Relaxed structures: ZrMoN2

The Zr and Mo atoms of ZrMoN2 were arranged in different patterns on the sites that they share. All patterns used one cell of 16 atoms with 8 of these sites, and the atoms and the lattice relaxed.

ZrMoN2 (P-3m1), P-3m1 order with 25% unlike pairs, relaxed in PBEsol:
{"group": "P-3m1", "cell": {"a": 2.937, "c": 5.803}, "sites": [["Mo", "1a", 0, 0, 0], ["N", "2d", "1/3", "2/3", 0.7642], ["Zr", "1b", 0, 0, 0.5]]}

ZrMoN2 (Pnnm), relaxed in PBEsol:
{"group": "Pnnm", "cell": {"a": 5.068, "b": 5.764, "c": 2.985}, "sites": [["Mo", "2c", 0, 0.5, 0], ["N", "4g", 0.1607, 0.7463, 0.5], ["Zr", "2a", 0, 0, 0]]}

ZrMoN2 (P-3m1), P-3m1 order with 62% unlike pairs, unstable to distortion according to a learned potential, relaxed in PBEsol:
{"group": "P-3m1", "cell": {"a": 5.9, "c": 5.776}, "sites": [["Mo", "1b", 0, 0, 0.5], ["Mo", "3e", 0, 0.5, 0], ["N", "2d", "1/3", "2/3", 0.7629], ["N", "6i", 0.169, 0.338, 0.2454], ["Zr", "1a", 0, 0, 0], ["Zr", "3f", 0, 0.5, 0.5]]}

ZrMoN2 (Pmma), relaxed in PBEsol:
{"group": "Pmma", "cell": {"a": 5.773, "b": 2.964, "c": 5.074}, "sites": [["Mo", "2d", 0, 0.5, 0.5], ["N", "2e", 0.25, 0, 0.3464], ["N", "2f", 0.25, 0.5, 0.8194], ["Zr", "2a", 0, 0, 0]]}
